Relaxed structures: Rb4AuI2Cl

One point defect at a time was put into Rb4AuI2Cl: I-on-Cl antisite; I vacancy (site 2 of 2). The perfect cell has 32 atoms. Its lattice was held, and the atoms relaxed.

Rb4AuI2Cl (P2/m), relaxed in r2SCAN+D3(BJ):
{"group": "P2/m", "cell": {"a": 8.597, "b": 4.955, "c": 8.613, "beta": 109.36}, "sites": [["Au", "1a", 0, 0, 0], ["Cl", "1f", 0, 0.5, 0.5], ["I", "1e", 0.5, 0.5, 0], ["I", "1g", 0.5, 0, 0.5], ["Rb", "2m", 0.225, 0, 0.7353], ["Rb", "2n", 0.2291, 0.5, 0.2502]]}

A neutral I-on-Cl antisite in Rb4AuI2Cl (P2/m), 32-atom cell, relaxed in HSE06:
{"group": "C2/m", "cell": {"a": 17.572, "b": 20.25, "c": 10.17, "beta": 125.26}, "sites": [["Au", "8j", 0.2492, 0.1258, 0.9969], ["Cl", "2c", 0, 0, 0.5], ["Cl", "4h", 0, 0.2479, 0.5], ["I", "2a", 0, 0, 0], ["I", "2b", 0, 0.5, 0], ["I", "2d", 0, 0.5, 0.5], ["I", "4g", 0, 0.2429, 0], ["I", "8j", 0.2496, 0.1255, 0.502], ["Rb", "4i", 0.2424, 0, 0.7495], ["Rb", "4i", 0.2485, 0, 0.2418], ["Rb", "8j", 0.0032, 0.1233, 0.7308], ["Rb", "8j", 0.0035, 0.3675, 0.7478], ["Rb", "8j", 0.2383, 0.2515, 0.7449]]}

A neutral I-on-Cl antisite in Rb4AuI2Cl (P2/m), 32-atom cell, relaxed in PBEsol:
{"group": "C2/m", "cell": {"a": 17.159, "b": 19.738, "c": 9.932, "beta": 125.32}, "sites": [["Au", "8j", 0.2491, 0.1258, 0.9968], ["Cl", "2c", 0, 0, 0.5], ["Cl", "4h", 0, 0.2482, 0.5], ["I", "2a", 0, 0, 0], ["I", "2b", 0, 0.5, 0], ["I", "2d", 0, 0.5, 0.5], ["I", "4g", 0, 0.2416, 0], ["I", "8j", 0.2499, 0.1252, 0.5024], ["Rb", "4i", 0.2419, 0, 0.7522], ["Rb", "4i", 0.2487, 0, 0.2388], ["Rb", "8j", 0.0045, 0.1231, 0.7309], ["Rb", "8j", 0.0052, 0.3671, 0.7493], ["Rb", "8j", 0.2383, 0.2515, 0.7474]]}

A neutral I-on-Cl antisite in Rb4AuI2Cl (P2/m), 32-atom cell, relaxed in r2SCAN:
{"group": "C2/m", "cell": {"a": 17.36, "b": 20.03, "c": 10.049, "beta": 125.2}, "sites": [["Au", "8j", 0.2491, 0.1258, 0.9968], ["Cl", "2c", 0, 0, 0.5], ["Cl", "4h", 0, 0.2482, 0.5], ["I", "2a", 0, 0, 0], ["I", "2b", 0, 0.5, 0], ["I", "2d", 0, 0.5, 0.5], ["I", "4g", 0, 0.2419, 0], ["I", "8j", 0.2498, 0.1253, 0.5024], ["Rb", "4i", 0.2417, 0, 0.7522], ["Rb", "4i", 0.2488, 0, 0.2387], ["Rb", "8j", 0.0047, 0.1231, 0.7309], ["Rb", "8j", 0.0052, 0.3671, 0.7491], ["Rb", "8j", 0.2382, 0.2516, 0.7477]]}

A neutral I-on-Cl antisite in Rb4AuI2Cl (P2/m), 32-atom cell, relaxed in r2SCAN+D3(BJ):
{"group": "C2/m", "cell": {"a": 17.195, "b": 19.82, "c": 9.951, "beta": 125.25}, "sites": [["Au", "8j", 0.2491, 0.1257, 0.9969], ["Cl", "2c", 0, 0, 0.5], ["Cl", "4h", 0, 0.2484, 0.5], ["I", "2a", 0, 0, 0], ["I", "2b", 0, 0.5, 0], ["I", "2d", 0, 0.5, 0.5], ["I", "4g", 0, 0.2414, 0], ["I", "8j", 0.2498, 0.1252, 0.5024], ["Rb", "4i", 0.2413, 0, 0.7525], ["Rb", "4i", 0.2489, 0, 0.2381], ["Rb", "8j", 0.005, 0.1231, 0.7305], ["Rb", "8j", 0.0055, 0.3669, 0.7493], ["Rb", "8j", 0.2381, 0.2516, 0.748]]}

A neutral I vacancy (site 2 of 2) in Rb4AuI2Cl (P2/m), 32-atom cell, spin-polarized, relaxed in HSE06:
{"group": "C2/m", "cell": {"a": 17.572, "b": 20.25, "c": 10.17, "beta": 125.26}, "sites": [["Au", "2a", 0, 0, 0], ["Au", "2b", 0, 0.5, 0], ["Au", "4g", 0, 0.2476, 0], ["Cl", "8j", 0.2499, 0.1249, 0.501], ["I", "2d", 0, 0.5, 0.5], ["I", "4h", 0, 0.2495, 0.5], ["I", "8j", 0.2491, 0.1246, 0.9972], ["Rb", "4i", 0.2463, 0, 0.264], ["Rb", "4i", 0.2498, 0.5, 0.2689], ["Rb", "8j", 0.0096, 0.3747, 0.2518], ["Rb", "8j", 0.0104, 0.123, 0.2567], ["Rb", "8j", 0.2462, 0.2493, 0.2642]]}

A neutral I vacancy (site 2 of 2) in Rb4AuI2Cl (P2/m), 32-atom cell, spin-polarized, relaxed in PBEsol:
{"group": "C2/m", "cell": {"a": 17.159, "b": 19.738, "c": 9.932, "beta": 125.32}, "sites": [["Au", "2a", 0, 0, 0], ["Au", "2b", 0, 0.5, 0], ["Au", "4g", 0, 0.2475, 0], ["Cl", "8j", 0.2499, 0.1249, 0.5015], ["I", "2d", 0, 0.5, 0.5], ["I", "4h", 0, 0.2492, 0.5], ["I", "8j", 0.2488, 0.1245, 0.9967], ["Rb", "4i", 0.2446, 0, 0.2635], ["Rb", "4i", 0.2473, 0.5, 0.2677], ["Rb", "8j", 0.0097, 0.3746, 0.249], ["Rb", "8j", 0.011, 0.1234, 0.2533], ["Rb", "8j", 0.2447, 0.2492, 0.2637]]}

A neutral I vacancy (site 2 of 2) in Rb4AuI2Cl (P2/m), 32-atom cell, spin-polarized, relaxed in r2SCAN:
{"group": "C2/m", "cell": {"a": 17.36, "b": 20.03, "c": 10.049, "beta": 125.2}, "sites": [["Au", "2a", 0, 0, 0], ["Au", "2b", 0, 0.5, 0], ["Au", "4g", 0, 0.2468, 0], ["Cl", "8j", 0.2499, 0.375, 0.4987], ["I", "2d", 0, 0.5, 0.5], ["I", "4h", 0, 0.2497, 0.5], ["I", "8j", 0.2494, 0.1247, 0.9976], ["Rb", "4i", 0.2448, 0, 0.264], ["Rb", "4i", 0.2488, 0.5, 0.2691], ["Rb", "8j", 0.0101, 0.3746, 0.2487], ["Rb", "8j", 0.0106, 0.1226, 0.2549], ["Rb", "8j", 0.2445, 0.2491, 0.2639]]}

A neutral I vacancy (site 2 of 2) in Rb4AuI2Cl (P2/m), 32-atom cell, spin-polarized, relaxed in r2SCAN+D3(BJ):
{"group": "C2/m", "cell": {"a": 17.195, "b": 19.82, "c": 9.951, "beta": 125.25}, "sites": [["Au", "2a", 0, 0, 0], ["Au", "2b", 0, 0.5, 0], ["Au", "4g", 0, 0.2457, 0], ["Cl", "8j", 0.2499, 0.1249, 0.5015], ["I", "2d", 0, 0.5, 0.5], ["I", "4h", 0, 0.25, 0.5], ["I", "8j", 0.2497, 0.1249, 0.9978], ["Rb", "4i", 0.2448, 0, 0.2643], ["Rb", "4i", 0.2499, 0.5, 0.2702], ["Rb", "8j", 0.0105, 0.3744, 0.2479], ["Rb", "8j", 0.0106, 0.1217, 0.2567], ["Rb", "8j", 0.2441, 0.2489, 0.2642]]}
